Relaxed structures: Ti2TaNbN4

Hydrostatic pressure was applied to Ti2TaNbN4. The atoms and the lattice relaxed at each pressure.

Ti2TaNbN4 (P2/m), unstable to distortion according to a learned potential, relaxed in vdW-DF-cx (SIESTA):
{"group": "P2/m", "cell": {"a": 5.269, "b": 3.038, "c": 5.32, "beta": 109.25}, "sites": [["N", "2m", 0.2504, 0, 0.2617], ["N", "2n", 0.2418, 0.5, 0.736], ["Nb", "1d", 0.5, 0, 0], ["Ta", "1b", 0, 0.5, 0], ["Ti", "1c", 0, 0, 0.5], ["Ti", "1h", 0.5, 0.5, 0.5]]}

Ti2TaNbN4 (P2/m), at 4 GPa, relaxed in PBE (GPAW):
{"group": "P2/m", "cell": {"a": 5.277, "b": 3.04, "c": 5.316, "beta": 109.28}, "sites": [["N", "2m", 0.2507, 0, 0.2605], ["N", "2n", 0.2431, 0.5, 0.7377], ["Nb", "1d", 0.5, 0, 0], ["Ta", "1b", 0, 0.5, 0], ["Ti", "1c", 0, 0, 0.5], ["Ti", "1h", 0.5, 0.5, 0.5]]}

Ti2TaNbN4 (P2/m), at 4 GPa, relaxed in vdW-DF-cx (SIESTA):
{"group": "P2/m", "cell": {"a": 5.247, "b": 3.026, "c": 5.298, "beta": 109.23}, "sites": [["N", "2m", 0.2507, 0, 0.2621], ["N", "2n", 0.2419, 0.5, 0.7357], ["Nb", "1d", 0.5, 0, 0], ["Ta", "1b", 0, 0.5, 0], ["Ti", "1c", 0, 0, 0.5], ["Ti", "1h", 0.5, 0.5, 0.5]]}

Ti2TaNbN4 (P2/m), at 8 GPa, relaxed in PBE (GPAW):
{"group": "P2/m", "cell": {"a": 5.254, "b": 3.027, "c": 5.295, "beta": 109.28}, "sites": [["N", "2m", 0.2511, 0, 0.261], ["N", "2n", 0.2431, 0.5, 0.7373], ["Nb", "1d", 0.5, 0, 0], ["Ta", "1b", 0, 0.5, 0], ["Ti", "1c", 0, 0, 0.5], ["Ti", "1h", 0.5, 0.5, 0.5]]}

Ti2TaNbN4 (P2/m), at 8 GPa, relaxed in vdW-DF-cx (SIESTA):
{"group": "P2/m", "cell": {"a": 5.227, "b": 3.015, "c": 5.275, "beta": 109.25}, "sites": [["N", "2m", 0.2508, 0, 0.2624], ["N", "2n", 0.2419, 0.5, 0.7355], ["Nb", "1d", 0.5, 0, 0], ["Ta", "1b", 0, 0.5, 0], ["Ti", "1c", 0, 0, 0.5], ["Ti", "1h", 0.5, 0.5, 0.5]]}

Ti2TaNbN4 (P2/m), at 12 GPa, relaxed in PBE (GPAW):
{"group": "P2/m", "cell": {"a": 5.231, "b": 3.015, "c": 5.277, "beta": 109.27}, "sites": [["N", "2m", 0.2514, 0, 0.2615], ["N", "2n", 0.2432, 0.5, 0.7369], ["Nb", "1d", 0.5, 0, 0], ["Ta", "1b", 0, 0.5, 0], ["Ti", "1c", 0, 0, 0.5], ["Ti", "1h", 0.5, 0.5, 0.5]]}

Ti2TaNbN4 (P2/m), at 12 GPa, relaxed in vdW-DF-cx (SIESTA):
{"group": "P2/m", "cell": {"a": 5.209, "b": 3.002, "c": 5.255, "beta": 109.25}, "sites": [["N", "2m", 0.2511, 0, 0.2628], ["N", "2n", 0.2418, 0.5, 0.7351], ["Nb", "1d", 0.5, 0, 0], ["Ta", "1b", 0, 0.5, 0], ["Ti", "1c", 0, 0, 0.5], ["Ti", "1h", 0.5, 0.5, 0.5]]}
